Relaxed structures: TaNb2Se6

In a sheet of TaNb2Se6, every Se atom was replaced by O, S or Te. Each began in the structure of TaNb2Se6, and the atoms and the in-plane lattice relaxed within its symmetry.

A sheet of TaNb2Se6, relaxed in PBE (GPAW):
9
Lattice="9.2607 -0.0036 0 -0.6575 3.4308 0 0 0 16.4857" pbc="T T F"
Se 4.649 2.669 6.507
Se 1.999 0.383 6.624
Se 7.922 1.518 6.62
Ta 0 0 8.243
Nb 5.82 1.115 8.244
Nb 2.783 2.312 8.242
Se 0.681 1.909 9.866
Se 6.604 3.044 9.862
Se 3.954 0.758 9.979

A sheet of TaNb2O6, relaxed in PBE (GPAW):
9
Lattice="8.0905 -0.0274 0 -0.5834 3.0441 0 0 0 15.7232" pbc="T T F"
O 4.157 2.375 6.614
O 7.019 1.345 6.829
O 1.735 0.332 6.936
Nb 4.996 0.958 7.772
Ta 0 0 7.862
Nb 2.511 2.059 7.951
O 5.772 2.684 8.787
O 0.488 1.672 8.895
O 3.35 0.642 9.109

A sheet of TaNb2S6, relaxed in PBE (GPAW):
9
Lattice="8.9664 -0.0026 0 -0.6363 3.3201 0 0 0 16.3156" pbc="T T F"
S 4.5 2.583 6.56
S 1.926 0.369 6.66
S 7.684 1.473 6.652
Ta 0 0 8.158
Nb 5.65 1.083 8.158
Nb 2.68 2.235 8.157
S 0.647 1.845 9.664
S 6.404 2.948 9.656
S 3.83 0.734 9.755

A sheet of TaNb2Te6, unstable to distortion according to a learned potential, relaxed in PBE (GPAW):
9
Lattice="9.7415 0.0174 0 -0.6838 3.5679 0 0 0 16.8138" pbc="T T F"
Te 4.912 2.791 6.437
Te 2.123 0.407 6.616
Te 8.303 1.591 6.612
Ta 0 0 8.407
Nb 6.067 1.163 8.406
Nb 2.991 2.423 8.408
Te 0.755 1.994 10.202
Te 6.935 3.179 10.198
Te 4.145 0.794 10.377

A sheet of TaNb2S6, held on the lattice of TaNb2Se6, relaxed in PBE (GPAW):
9
Lattice="9.261 -0.0036 0 -0.6575 3.4309 0 0 0 16.4857" pbc="T T F"
S 4.671 2.674 6.676
S 1.995 0.382 6.81
S 7.942 1.522 6.791
Ta 0 0 8.243
Nb 5.791 1.11 8.241
Nb 2.813 2.317 8.244
S 0.661 1.905 9.695
S 6.609 3.045 9.675
S 3.933 0.754 9.81
